Crystal record: CsRbAs3 (Fmmm)

The starting structure is a calculated one, made by putting other elements into a structure from the Materials Project or the Crystallography Open Database and relaxing it with the learned potential PET-OMat.

Method
Structure relaxed by HSE06 in the program VASP. Relaxed separately: r2SCAN (VASP), the machine-learned potential PET-MAD-S 1.6 and r2SCAN+D4 (VASP).

Computing times, on virtual CPUs of a shared Intel Xeon server
Method | k-points | One run
HSE06 (VASP) | 3×3×3 | 6.3 min on 16 CPUs
r2SCAN (VASP) | 4×4×4 | 4.3 min on 2 CPUs
r2SCAN+D4 (VASP) | 4×4×4 | 5.4 min on 2 CPUs
TASK (VASP) | 4×4×4 | 6.3 min on 1 CPU
HSE12 (VASP) | 3×3×3 | 3.4 min on 16 CPUs
PET-MAD-S 1.6 | n/a | under 1 s on 1 CPU
One run is the wall time to compute the 10-atom cell from scratch, at fixed geometry with those k-points, plus any analysis of its bands, orbitals and charges, which differs between methods. Semilocal runs correct the energies, forces and stresses of HSE06 (VASP) and HSE12 (VASP) for a coarse k-mesh, and a single run's time leaves them out.

The HSE06 k-mesh is coarse, which can put its gap about 0.05 eV off.

Structure
The crystal is orthorhombic (Fmmm). Its primitive cell in extended XYZ format, in Å:
10
Lattice="0 5.1733 8.1133 4.6385 0 8.1133 4.6385 5.1733 0" pbc="T T T"
As 4.638 5.173 5.737
As 4.638 5.173 10.49
As 6.704 5.173 6.924
As 2.573 5.173 9.303
As 2.573 5.173 6.924
As 6.704 5.173 9.303
Rb 4.638 2.467 8.113
Rb 4.638 7.88 8.113
Cs 2.319 2.587 4.057
Cs 6.958 7.76 12.17

Cs has 8 As at 3.86 to 3.87 Å.

Properties
Method | Band gap (eV) | Formation energy (eV/atom) | Volume per atom (Å³) | Harmonic-mean hole mass (m_e)
HSE06 | 0.93 | −0.488 | 38.94 | 0.56
r2SCAN | 0.63 | −0.573 | 38.37 | 0.58
PET-MAD-S 1.6 | n/a | −0.567 | 38.09 | n/a
r2SCAN+D4 | 0.64 | −0.537 | 37.62 | 0.57

In HSE06 the gap is indirect. Local-orbital LDA in the program SIESTA disagrees on the band gap, giving 0.23 eV. PBEsol in the program VASP disagrees on the band gap, giving 0.30 eV.

Stability
At 0 K, PBEsol in the program VASP finds it unstable, with imaginary vibration at the zone centre (down to 32i cm⁻¹).